Relaxed structures: Si4GeSn3

One point defect at a time was put into Si4GeSn3: Si vacancy (site 2 of 3); Sn-on-Ge antisite. The perfect cell has 32 atoms. Its lattice was held, and the atoms relaxed.

Si4GeSn3 (Cm), relaxed in PBE:
{"group": "Cm", "cell": {"a": 8.422, "b": 8.351, "c": 5.975, "beta": 90.2}, "sites": [["Ge", "2a", 0.0115, 0, 0.009], ["Si", "2a", 0.2532, 0, 0.7716], ["Si", "2a", 0.4876, 0, 0.0107], ["Si", "4b", 0.0002, 0.2535, 0.2297], ["Sn", "2a", 0.2456, 0.5, 0.7728], ["Sn", "4b", 0.2508, 0.2402, 0.4882]]}

A neutral Si vacancy (site 2 of 3) in Si4GeSn3 (Cm), 32-atom cell, relaxed in PBE:
31
Lattice="0.0105 8.3509 -5.9745 -0.0105 8.3509 5.9745 8.4118 0 5.9596" pbc="T T T"
Si 0.024 6.267 -1.395
Si 0.024 10.435 -1.395
Si 4.247 6.306 -1.323
Si 4.247 10.396 -1.323
Si 0.099 4.229 -0.072
Si 0.099 12.473 -0.072
Si 4.26 8.351 0.002
Ge 8.381 8.351 0.005
Si 2.076 4.172 1.344
Sn 1.941 8.351 1.269
Si 2.076 12.53 1.344
Si 6.286 8.351 1.387
Sn 2.04 6.202 3.037
Sn 6.327 6.206 3.002
Sn 2.04 10.5 3.037
Sn 6.327 10.496 3.002
Sn 2.148 2.16 3.059
Sn 2.148 14.542 3.059
Si 4.197 6.303 4.528
Si 4.197 10.398 4.528
Si 8.403 2.111 4.65
Si 8.403 14.59 4.65
Si 4.438 8.351 5.784
Ge 4.115 4.226 5.907
Ge 8.002 8.351 5.909
Ge 4.115 12.476 5.907
Sn 2.307 8.351 7.287
Sn 6.344 4.481 7.355
Sn 6.344 12.221 7.355
Sn 6.317 6.8 9.075
Sn 6.317 9.902 9.075

A neutral Sn-on-Ge antisite in Si4GeSn3 (Cm), 32-atom cell, relaxed in PBE:
32
Lattice="0.0105 8.3509 -5.9745 -0.0105 8.3509 5.9745 8.4118 0 5.9596" pbc="T T T"
Sn 2.112 6.162 -2.909
Sn 2.112 10.539 -2.909
Si 0.006 2.241 -1.439
Si 4.21 6.285 -1.369
Si 4.21 10.417 -1.369
Si 0.006 14.461 -1.439
Si 0.107 4.226 -0.072
Ge 4.114 4.177 -0.061
Si 4.268 8.351 -0.064
Sn 8.33 8.351 -0.063
Si 0.107 12.476 -0.072
Ge 4.114 12.525 -0.061
Si 2.085 4.175 1.346
Si 2.085 12.527 1.346
Sn 2.11 8.351 1.365
Si 6.166 8.351 1.428
Sn 6.288 2.026 3.032
Sn 2.114 6.161 3.038
Sn 2.114 10.541 3.038
Sn 6.288 14.676 3.032
Sn 6.288 6.325 3.066
Sn 6.288 10.376 3.066
Si 4.2 6.281 4.609
Si 8.412 6.263 4.583
Si 4.2 10.421 4.609
Si 8.412 10.439 4.583
Si 4.348 8.351 5.901
Ge 8.312 8.351 5.906
Sn 6.338 4.168 7.303
Si 6.299 8.351 7.334
Sn 6.338 12.534 7.303
Sn 2.251 8.351 7.394
